Relaxed structures: La8AsTe4S3

In La8AsTe4S3, one S atom in 6 was replaced by O or Br. All runs used one cell of 32 atoms, in which the atoms and the lattice relaxed.

La8AsTe4S3 (R-3m), relaxed in r2SCAN (our DFT code):
{"group": "R-3m", "cell": {"a": 8.719, "c": 22.085}, "sites": [["As", "3a", 0, 0, 0], ["La", "6c", 0, 0, 0.263], ["La", "18h", 0.0036, 0.5018, 0.2619], ["S", "9e", 0, 0.5, 0], ["Te", "3b", 0, 0, 0.5], ["Te", "9d", 0, 0.5, 0.5]]}

La8AsTe4S3 (R-3m), relaxed in PBEsol (our DFT code):
{"group": "R-3m", "cell": {"a": 8.575, "c": 21.784}, "sites": [["As", "3a", 0, 0, 0], ["La", "6c", 0, 0, 0.2626], ["La", "18h", 0.0046, 0.5023, 0.2614], ["S", "9e", 0, 0.5, 0], ["Te", "3b", 0, 0, 0.5], ["Te", "9d", 0, 0.5, 0.5]]}

La8AsTe4S3 (R-3m), relaxed in mBEEF (VASP):
{"group": "R-3m", "cell": {"a": 8.692, "c": 22.004}, "sites": [["As", "3a", 0, 0, 0], ["La", "6c", 0, 0, 0.2634], ["La", "18h", 0.0025, 0.5012, 0.2623], ["S", "9e", 0, 0.5, 0], ["Te", "3b", 0, 0, 0.5], ["Te", "9d", 0, 0.5, 0.5]]}

La8AsTe4S3 (R-3m), relaxed in HSE06 (our DFT code):
{"group": "R-3m", "cell": {"a": 8.668, "c": 22.014}, "sites": [["As", "3a", 0, 0, 0], ["La", "6c", 0, 0, 0.2634], ["La", "18h", 0.0036, 0.5018, 0.2623], ["S", "9e", 0, 0.5, 0], ["Te", "3b", 0, 0, 0.5], ["Te", "9d", 0, 0.5, 0.5]]}

La8AsTe4S3 (R-3m), relaxed in LDA (CP2K):
{"group": "R-3m", "cell": {"a": 8.546, "c": 21.721}, "sites": [["As", "3a", 0, 0, 0], ["La", "6c", 0, 0, 0.2628], ["La", "18h", 0.0041, 0.5021, 0.2617], ["S", "9e", 0, 0.5, 0], ["Te", "3b", 0, 0, 0.5], ["Te", "9d", 0, 0.5, 0.5]]}

O substituting for S in La8AsTe4S3 (R-3m), 1 in 6, relaxed in r2SCAN (our DFT code):
{"group": "C2/m", "cell": {"a": 14.991, "b": 8.64, "c": 15.491, "beta": 108.77}, "sites": [["As", "2a", 0, 0, 0], ["As", "2d", 0, 0.5, 0.5], ["La", "4i", 0.1235, 0, 0.4008], ["La", "4i", 0.1328, 0.5, 0.8924], ["La", "4i", 0.1328, 0, 0.8925], ["La", "4i", 0.1331, 0.5, 0.3934], ["La", "8j", 0.1121, 0.2312, 0.6002], ["La", "8j", 0.1216, 0.25, 0.1093], ["O", "2c", 0, 0, 0.5], ["S", "2b", 0, 0.5, 0], ["S", "4e", 0.25, 0.25, 0], ["S", "4f", 0.25, 0.25, 0.5], ["Te", "4i", 0.2469, 0.5, 0.7409], ["Te", "4i", 0.2492, 0, 0.7491], ["Te", "8j", 0.0001, 0.249, 0.749]]}

O substituting for S in La8AsTe4S3 (R-3m), 1 in 6, relaxed in PBEsol (our DFT code):
{"group": "C2/m", "cell": {"a": 14.736, "b": 8.498, "c": 15.29, "beta": 108.71}, "sites": [["As", "2a", 0, 0, 0], ["As", "2d", 0, 0.5, 0.5], ["La", "4i", 0.1239, 0, 0.4], ["La", "4i", 0.1324, 0.5, 0.892], ["La", "4i", 0.133, 0, 0.8917], ["La", "4i", 0.1334, 0.5, 0.3928], ["La", "8j", 0.1126, 0.231, 0.6008], ["La", "8j", 0.122, 0.251, 0.1099], ["O", "2c", 0, 0, 0.5], ["S", "2b", 0, 0.5, 0], ["S", "4e", 0.25, 0.25, 0], ["S", "4f", 0.25, 0.25, 0.5], ["Te", "4i", 0.2465, 0.5, 0.7404], ["Te", "4i", 0.2492, 0, 0.7489], ["Te", "8j", 0, 0.2492, 0.2511]]}

O substituting for S in La8AsTe4S3 (R-3m), 1 in 6, relaxed in mBEEF (VASP):
{"group": "C2/m", "cell": {"a": 14.948, "b": 8.616, "c": 15.428, "beta": 108.79}, "sites": [["As", "2a", 0, 0, 0], ["As", "2d", 0, 0.5, 0.5], ["La", "4i", 0.1226, 0, 0.4022], ["La", "4i", 0.1322, 0, 0.8929], ["La", "4i", 0.1323, 0.5, 0.3933], ["La", "4i", 0.1328, 0.5, 0.8924], ["La", "8j", 0.1119, 0.2327, 0.6002], ["La", "8j", 0.121, 0.2493, 0.1084], ["O", "2c", 0, 0, 0.5], ["S", "2b", 0, 0.5, 0], ["S", "4e", 0.25, 0.25, 0], ["S", "4f", 0.25, 0.25, 0.5], ["Te", "4i", 0.2475, 0.5, 0.7413], ["Te", "4i", 0.2491, 0, 0.7493], ["Te", "8j", 0, 0.2485, 0.7489]]}

O substituting for S in La8AsTe4S3 (R-3m), 1 in 6, relaxed in HSE06 (our DFT code):
{"group": "C2/m", "cell": {"a": 14.895, "b": 8.588, "c": 15.454, "beta": 108.71}, "sites": [["As", "2a", 0, 0, 0], ["As", "2d", 0, 0.5, 0.5], ["La", "4i", 0.1243, 0, 0.4007], ["La", "4i", 0.1329, 0.5, 0.893], ["La", "4i", 0.133, 0, 0.893], ["La", "4i", 0.1334, 0.5, 0.3939], ["La", "8j", 0.1124, 0.232, 0.6001], ["La", "8j", 0.1214, 0.2502, 0.1087], ["O", "2c", 0, 0, 0.5], ["S", "2b", 0, 0.5, 0], ["S", "4e", 0.25, 0.25, 0], ["S", "4f", 0.25, 0.25, 0.5], ["Te", "4i", 0.2469, 0.5, 0.7413], ["Te", "4i", 0.249, 0, 0.7491], ["Te", "8j", 0.0001, 0.2489, 0.7489]]}

Br substituting for S in La8AsTe4S3 (R-3m), 1 in 6, relaxed in r2SCAN (our DFT code):
{"group": "C2/m", "cell": {"a": 15.198, "b": 8.751, "c": 15.531, "beta": 108.95}, "sites": [["As", "2a", 0, 0, 0], ["As", "2d", 0, 0.5, 0.5], ["Br", "2c", 0, 0, 0.5], ["La", "4i", 0.13, 0.5, 0.8951], ["La", "4i", 0.1328, 0, 0.8932], ["La", "4i", 0.1334, 0.5, 0.3932], ["La", "4i", 0.1403, 0, 0.3908], ["La", "8j", 0.1187, 0.2548, 0.1064], ["La", "8j", 0.1271, 0.2602, 0.6111], ["S", "2b", 0, 0.5, 0], ["S", "4e", 0.25, 0.25, 0], ["S", "4f", 0.25, 0.25, 0.5], ["Te", "4i", 0.2483, 0, 0.2444], ["Te", "4i", 0.2494, 0, 0.7496], ["Te", "8j", 0.0001, 0.249, 0.7488]]}

Br substituting for S in La8AsTe4S3 (R-3m), 1 in 6, relaxed in PBEsol (our DFT code):
{"group": "C2/m", "cell": {"a": 14.948, "b": 8.603, "c": 15.304, "beta": 108.9}, "sites": [["As", "2a", 0, 0, 0], ["As", "2d", 0, 0.5, 0.5], ["Br", "2c", 0, 0, 0.5], ["La", "4i", 0.13, 0.5, 0.8943], ["La", "4i", 0.1332, 0, 0.8926], ["La", "4i", 0.1335, 0.5, 0.3922], ["La", "4i", 0.1388, 0, 0.3906], ["La", "8j", 0.1194, 0.2553, 0.1073], ["La", "8j", 0.1266, 0.2577, 0.6115], ["S", "2b", 0, 0.5, 0], ["S", "4e", 0.25, 0.25, 0], ["S", "4f", 0.25, 0.25, 0.5], ["Te", "4i", 0.2483, 0, 0.245], ["Te", "4i", 0.2494, 0, 0.7498], ["Te", "8j", 0.0001, 0.249, 0.7491]]}

Br substituting for S in La8AsTe4S3 (R-3m), 1 in 6, relaxed in mBEEF (VASP):
{"group": "C2/m", "cell": {"a": 15.155, "b": 8.732, "c": 15.474, "beta": 108.98}, "sites": [["As", "2a", 0, 0, 0], ["As", "2d", 0, 0.5, 0.5], ["Br", "2c", 0, 0, 0.5], ["La", "4i", 0.1305, 0.5, 0.8963], ["La", "4i", 0.1323, 0, 0.8936], ["La", "4i", 0.1332, 0.5, 0.3939], ["La", "4i", 0.1421, 0, 0.3908], ["La", "8j", 0.1183, 0.2538, 0.1057], ["La", "8j", 0.1275, 0.2634, 0.6111], ["S", "2b", 0, 0.5, 0], ["S", "4e", 0.25, 0.25, 0], ["S", "4f", 0.25, 0.25, 0.5], ["Te", "4i", 0.2482, 0, 0.2441], ["Te", "4i", 0.2492, 0, 0.7494], ["Te", "8j", 0, 0.2492, 0.2513]]}

Br substituting for S in La8AsTe4S3 (R-3m), 1 in 6, relaxed in HSE06 (our DFT code):
{"group": "C2/m", "cell": {"a": 15.116, "b": 8.694, "c": 15.478, "beta": 108.88}, "sites": [["As", "2a", 0, 0, 0], ["As", "2d", 0, 0.5, 0.5], ["Br", "2c", 0, 0, 0.5], ["La", "4i", 0.13, 0.5, 0.8958], ["La", "4i", 0.1331, 0, 0.8939], ["La", "4i", 0.1336, 0.5, 0.3934], ["La", "4i", 0.1411, 0, 0.3914], ["La", "8j", 0.1184, 0.255, 0.1058], ["La", "8j", 0.1276, 0.2604, 0.6106], ["S", "2b", 0, 0.5, 0], ["S", "4e", 0.25, 0.25, 0], ["S", "4f", 0.25, 0.25, 0.5], ["Te", "4i", 0.2483, 0, 0.2445], ["Te", "4i", 0.2494, 0, 0.7498], ["Te", "8j", 0.0001, 0.2488, 0.7487]]}

Br substituting for S in La8AsTe4S3 (R-3m), 1 in 6, relaxed in LDA (CP2K):
{"group": "C2/m", "cell": {"a": 14.907, "b": 8.577, "c": 15.253, "beta": 108.91}, "sites": [["As", "2a", 0, 0, 0], ["As", "2d", 0, 0.5, 0.5], ["Br", "2c", 0, 0, 0.5], ["La", "4i", 0.1295, 0.5, 0.8947], ["La", "4i", 0.1331, 0, 0.893], ["La", "4i", 0.1333, 0.5, 0.3924], ["La", "4i", 0.1402, 0, 0.3907], ["La", "8j", 0.1188, 0.2555, 0.1069], ["La", "8j", 0.1274, 0.2595, 0.6113], ["S", "2b", 0, 0.5, 0], ["S", "4e", 0.25, 0.25, 0], ["S", "4f", 0.25, 0.25, 0.5], ["Te", "4i", 0.2482, 0, 0.2443], ["Te", "4i", 0.2492, 0, 0.7497], ["Te", "8j", 0.0002, 0.2487, 0.7488]]}
